In4PAs2Sb (P-4m2)

In4PAs2Sb was modelled from Ga4PAs2Sb (P-4m2; itself made from GaAs by substitution) by replacing Ga by In.

Method
We optimised the atoms and lattice with plane-wave r2SCAN in VASP, keeping the symmetry. We then ran the hybrid HSE06 (VASP) on the result. For comparison we relaxed it with PBEsol (VASP).

Computing times, on virtual CPUs of a shared Intel Xeon server
Method | k-points | One run
r2SCAN (VASP) | 6×6×2 | 2.6 min on 1 CPU
PBEsol (VASP) | 6×6×2 | 73 s on 1 CPU
r2SCAN-L (VASP) | 6×6×2 | 5 min on 1 CPU
r2SCAN+D3(BJ) (VASP) | 6×6×2 | 3 min on 2 CPUs
r2SCAN0 (VASP) | 4×4×1 | 3.8 min on 4 CPUs
HSE06 (VASP) | 4×4×1 | 3.5 min on 4 CPUs
One run is the wall time to compute the 8-atom cell from scratch, at fixed geometry with those k-points, plus any analysis of its bands, orbitals and charges, which differs between methods.

Spin-orbit coupling is left out of the properties listed below, though the crystal holds Sb. The formation energy's elemental references include orthorhombic P. The thermal expansion is from quasi-harmonic theory to first order, for the perfect crystal. Against 74 measured crystals, r2SCAN's mean coefficient was typically 10% off, and one time in ten 30% or more. PBEsol's was no worse, at 9% and 21%. The phonons were computed in supercells, with k-meshes of their own. The learned potential's expansion is only a rough guide: typically 10% off PBEsol's, and at times a third or more.

Properties
Property | Method and value
Band gap (eV) | r2SCAN gives 0.07, HSE06 gives 0.36, PBEsol gives 0.00
Formation energy (eV/atom) | r2SCAN gives −0.323, PBEsol gives −0.142
Volume per atom (Å³) | r2SCAN gives 29.35, PBEsol gives 29.03
Mean linear thermal expansion coefficient at 300 K (10⁻⁶/K) | r2SCAN gives 5.49, PBEsol gives 5.14

The r2SCAN gap is so narrow that the bands may be crossed or inverted. r2SCAN0 typically makes a semiconductor's gap 0.7 eV too wide. The hybrid r2SCAN0 in the program VASP disagrees on the band gap, giving 1.12 eV.

Stability
At 0 K, r2SCAN finds no imaginary vibration at the zone centre.

Structure
The crystal is tetragonal, P-4m2 (No. 115), with a = 4.368 Å, c = 12.306 Å. Its sites are P 1b (1/2, 1/2, 0); In 2g (0, 1/2, 0.3594), 2g (1/2, 0, 0.1142); As 2e (0, 0, 0.2366); Sb 1c (1/2, 1/2, 1/2).